Orthorhombic Ta4Nb4Pb from first principles

This crystal was built from Nb8In (I4/mmm) by replacing In by Pb, then replacing 50% of the Nb by Ta in an ordered pattern.

Method
r2SCAN: meta-GGA DFT (our DFT code), gave the structure
HSE06: hybrid DFT (our DFT code), relaxed for itself
PBEsol: plane-wave DFT (our DFT code), relaxed for itself
SevenNet-0: machine-learned potential, relaxed for itself

Computing times, on virtual CPUs of a shared AMD EPYC server
Method | k-points | One run
r2SCAN (our DFT code) | 9×9×9 | 2.8 min on 2 CPUs
r2SCAN (VASP) | 9×9×9 | not given
PBEsol (our DFT code) | 9×9×9 | 2.2 min on 1 CPU
OFR2 (VASP) | 9×9×9 | not given
r2SCAN+rVV10 (our DFT code) | 9×9×9 | 2.3 min on 1 CPU
HSE06 (our DFT code) | 9×9×9 | 2 min on 16 CPUs
SevenNet-0 | n/a | under 1 s on 1 CPU
One run is the wall time to compute the 9-atom cell from scratch, at fixed geometry with those k-points, plus any analysis of its bands, orbitals and charges, which differs between methods.

HSE06 tends to make a metal's bands too wide and its moments too large, so a GGA is often nearer to measurement. The density of states is a broadened average over interpolated bands, and can be 20% or more from the value at the Fermi level itself.

Structure
The crystal is orthorhombic (Imm2). Its primitive cell in POSCAR format:
Ta4Nb4Pb
1.0
0 0 -3.4296
4.7922 -5.1347 -1.7148
-4.7922 -5.1347 1.7148
Nb Ta Pb
4 4 1
Direct
0.6708 0.0019 0.3436
0.6708 0.6564 0.9981
0.6716 0.3284 0.6716
0.3296 0.6704 0.3296
0.3275 0.9986 0.6536
0.3275 0.3464 0.0014
0.0012 0.6554 0.6579
0.0012 0.3421 0.3446
0.9997 0.0003 0.9997

Properties
Property | Method and value
Formation energy (eV/atom) | r2SCAN gives 0.060, HSE06 gives 0.018, PBEsol gives 0.079, SevenNet-0 gives 0.076
Volume per atom (Å³) | r2SCAN gives 18.75, HSE06 gives 18.69, PBEsol gives 18.30, SevenNet-0 gives 18.79
Bulk modulus (GPa) | SevenNet-0 gives 156
Density of states within 0.4 eV of E_F (states/eV per atom) | r2SCAN gives 0.86, HSE06 gives 0.63, PBEsol gives 0.95

It has no band gap in r2SCAN, and the states at the Fermi level are mainly Nb d and Ta d. It has none in HSE06 either.

Stability
At 0 K, SevenNet-0 finds no imaginary vibration in a supercell of 36 atoms. In r2SCAN it is unstable against its elements.